Tetragonal LaAlY2Ag4 from first principles

LaAlY2Ag4 was built from LaYAg2 (Fm-3m) by making a 1 + 1 superlattice of La and Al (001) planes.

Structure relaxed by r2SCAN in the program VASP. Also run on that structure: the hybrid HSE06 (VASP). Relaxed separately: PBEsol (VASP) and the machine-learned potential PET-OMat-S.

Computing times, on virtual CPUs of a shared Intel Xeon server
Method | k-points | One run
r2SCAN (VASP) | 7×7×5 | not given
r2SCAN (GPAW) | 7×7×5 | 1.8 min on 6 CPUs
PBEsol (VASP) | 7×7×5 | not given
mBEEF (VASP) | 7×7×5 | not given
rSCAN (VASP) | 7×7×5 | not given
HSE06 (VASP) | 6×6×6 | not given
PET-OMat-S | n/a | under 1 s on 1 CPU
One run is the wall time to compute the 8-atom cell from scratch, at fixed geometry with those k-points, plus any analysis of its bands, orbitals and charges, which differs between methods. HSE06 (VASP) takes its exact exchange from every second k-point along each axis.

A machine-learned potential finds that this structure, once disturbed, distorts and gains at least 29 meV per atom. HSE06 tends to make a metal's bands too wide and its moments too large, so a GGA is often nearer to measurement. The density of states is a broadened average over interpolated bands, and can be 20% or more from the value at the Fermi level itself.

{"space_group": "P4/mmm (No. 123)", "abc_angstrom": [4.826, 4.826, 7.748], "angles": [90, 90, 90], "sites": [["Y", "1c", 0.5, 0.5, 0], ["Y", "1b", 0, 0, 0.5], ["Ag", "4i", 0, 0.5, 0.222], ["Al", "1a", 0, 0, 0], ["La", "1d", 0.5, 0.5, 0.5]]}

Formation energy (eV/atom): r2SCAN gives −0.208, PBEsol gives −0.220, PET-OMat-S gives −0.214
Volume per atom (Å³): r2SCAN gives 22.56, PBEsol gives 21.69, PET-OMat-S gives 23.09
Bulk modulus (GPa): PET-OMat-S gives 59
Density of states within 0.4 eV of E_F (states/eV per atom): r2SCAN gives 0.68, HSE06 gives 0.54, PBEsol gives 0.74

It has no band gap in r2SCAN. It has none in HSE06 either.

At 0 K, PET-OMat-S finds a vibration that is very soft or unstable.